HfRuMoN3 (I4mm)

HfRuMoN3 was built from HfTiMoN3 (I4mm; itself made from TiN by substitution) by replacing Ti by Ru.

How was it computed?
We optimised the atoms and lattice with plane-wave PBEsol in VASP, keeping the symmetry. For comparison we relaxed it with the machine-learned potential MACE-MPA-0.

Computing times, on virtual CPUs of a shared server
Method | k-points | One run
PBEsol (VASP) | 11×11×11 | 2.8 min on 2 CPUs
revTPSS (VASP) | 11×11×11 | 2.7 min on 6 CPUs
MACE-MPA-0 | n/a | under 1 s on 1 CPU
One run is the wall time to compute the 6-atom cell from scratch, at fixed geometry with those k-points, plus any analysis of its bands, orbitals and charges, which differs between methods.

A machine-learned potential finds that this structure, once disturbed, distorts and gains at least 80 meV per atom. The density of states is a broadened average over interpolated bands, and can be 20% or more from the value at the Fermi level itself.

Where are the atoms?
The crystal is tetragonal (I4mm). Its primitive cell in extended XYZ format, in Å:
6
Lattice="0 -3.1239 0 -3.1239 0 0 1.5619 -1.5619 -6.5381" pbc="T T T"
N 0 -3.124 -2.186
N -1.562 -1.562 -4.32
N -1.562 -1.562 -0.025
Ru -1.562 -1.562 -6.335
Mo 0 -3.124 -4.639
Hf -1.562 -1.562 -2.11

What does the calculation predict?
Formation energy (eV/atom): PBEsol gives −0.589, MACE-MPA-0 gives −0.595
Volume per atom (Å³): PBEsol gives 10.63, MACE-MPA-0 gives 10.73
Density of states at E_F (states/eV per atom): PBEsol gives 0.75

It has no band gap in PBEsol, and the states at the Fermi level are mainly Mo d and Ru d. In GPAW, PBEsol gives a formation energy of −0.533 eV/atom.

What is known of its stability?
At 0 K, MACE-MPA-0 finds it unstable, with imaginary vibration at the zone centre (down to 212i cm⁻¹).